Relaxed structures: SrAgAs

One point defect at a time was put into SrAgAs: Ag vacancy; As-on-Ag antisite; F interstitial. The perfect cell has 24 atoms. Its lattice was held, and the atoms relaxed.

A neutral Ag vacancy in SrAgAs (P63/mmc), 24-atom cell, relaxed in r2SCAN (VASP):
{"group": "P-6m2", "cell": {"a": 9.073, "c": 8.394}, "sites": [["Ag", "1b", 0, 0, 0.5], ["Ag", "3j", 0.1682, 0.3364, 0], ["Ag", "3k", 0.0013, 0.5007, 0.5], ["As", "1a", 0, 0, 0], ["As", "1f", "2/3", "1/3", 0.5], ["As", "3j", 0.5019, 0.0037, 0], ["As", "3k", 0.1661, 0.3321, 0.5], ["Sr", "2h", "1/3", "2/3", 0.2455], ["Sr", "6n", 0.3423, 0.1712, 0.2428]]}

A neutral Ag vacancy in SrAgAs (P63/mmc), 24-atom cell, relaxed in LDA (VASP):
{"group": "P-6m2", "cell": {"a": 8.888, "c": 8.17}, "sites": [["Ag", "1a", 0, 0, 0], ["Ag", "3j", 0.5005, 0.001, 0], ["Ag", "3k", 0.3363, 0.1682, 0.5], ["As", "1b", 0, 0, 0.5], ["As", "1c", "1/3", "2/3", 0], ["As", "3j", 0.332, 0.166, 0], ["As", "3k", 0.0049, 0.5024, 0.5], ["Sr", "2i", "2/3", "1/3", 0.254], ["Sr", "6n", 0.1709, 0.3418, 0.2568]]}

A neutral As-on-Ag antisite in SrAgAs (P63/mmc), 24-atom cell, relaxed in r2SCAN (VASP):
{"group": "P-6m2", "cell": {"a": 9.073, "c": 8.394}, "sites": [["Ag", "1f", "2/3", "1/3", 0.5], ["Ag", "3j", 0.3382, 0.1691, 0], ["Ag", "3k", 0.1667, 0.3334, 0.5], ["As", "1c", "1/3", "2/3", 0], ["As", "1d", "1/3", "2/3", 0.5], ["As", "1e", "2/3", "1/3", 0], ["As", "3j", 0.1593, 0.3187, 0], ["As", "3k", 0.3346, 0.1673, 0.5], ["Sr", "2g", 0, 0, 0.2567], ["Sr", "6n", 0.009, 0.5045, 0.2511]]}

A neutral As-on-Ag antisite in SrAgAs (P63/mmc), 24-atom cell, relaxed in LDA (VASP):
{"group": "P-6m2", "cell": {"a": 8.888, "c": 8.17}, "sites": [["Ag", "1a", 0, 0, 0], ["Ag", "3j", 0.0003, 0.5001, 0], ["Ag", "3k", 0.3288, 0.1644, 0.5], ["As", "1b", 0, 0, 0.5], ["As", "1c", "1/3", "2/3", 0], ["As", "1d", "1/3", "2/3", 0.5], ["As", "3j", 0.3317, 0.1658, 0], ["As", "3k", 0.5072, 0.0144, 0.5], ["Sr", "2i", "2/3", "1/3", 0.2436], ["Sr", "6n", 0.1708, 0.3417, 0.2492]]}

A neutral F interstitial in SrAgAs (P63/mmc), 24-atom cell, relaxed in r2SCAN (VASP):
25
Lattice="0 0 8.3939 9.0728 0 0 -4.5364 7.8573 0" pbc="T T T"
Sr 2.474 3.999 0.002
Sr 6.681 4 0.002
Sr 4.579 7.644 0.002
As 0.041 2.595 1.353
Ag 2.275 1.306 1.963
Ag 6.881 1.306 1.961
Ag 0.041 5.174 1.961
As 4.578 2.589 2.166
As -2.221 6.527 2.166
As 2.304 6.527 2.164
Ag 4.578 5.214 2.351
Sr 0.04 0.212 4.249
F 0.042 2.595 4.236
Sr -2.021 3.786 4.249
Sr 2.105 3.788 4.249
Sr 0.042 7.833 4.162
Ag 4.578 2.595 6.224
As 4.577 5.214 6.194
Ag -2.226 6.524 6.224
Ag 2.309 6.524 6.226
As 2.342 1.267 6.371
As 6.813 1.267 6.372
As 0.041 5.252 6.372
Ag 0.041 2.595 6.946
Sr 0.04 7.834 8.365

A neutral F interstitial in SrAgAs (P63/mmc), 24-atom cell, relaxed in LDA (VASP):
25
Lattice="0 0 8.1703 8.8877 0 0 -4.4439 7.697 0" pbc="T T T"
Sr 2.443 3.929 0.004
Sr 6.526 3.929 0.004
Sr 4.485 7.466 0.004
As 0.041 2.542 1.297
Ag 2.235 1.275 1.889
Ag 6.734 1.275 1.888
Ag 0.041 5.076 1.888
As 4.484 2.534 2.143
As -2.174 6.395 2.143
As 2.255 6.395 2.142
Ag 4.484 5.108 2.305
Sr 0.04 0.199 4.132
F 0.04 2.542 4.064
Sr -1.989 3.714 4.132
Sr 2.07 3.714 4.132
Sr 0.041 7.673 4.052
Ag 4.484 2.538 6.04
As 4.484 5.108 5.99
Ag -2.178 6.393 6.04
Ag 2.259 6.393 6.042
As 2.283 1.247 6.245
As 6.685 1.247 6.245
As 0.04 5.132 6.245
Ag 0.041 2.542 6.748
Sr 0.04 7.674 8.147
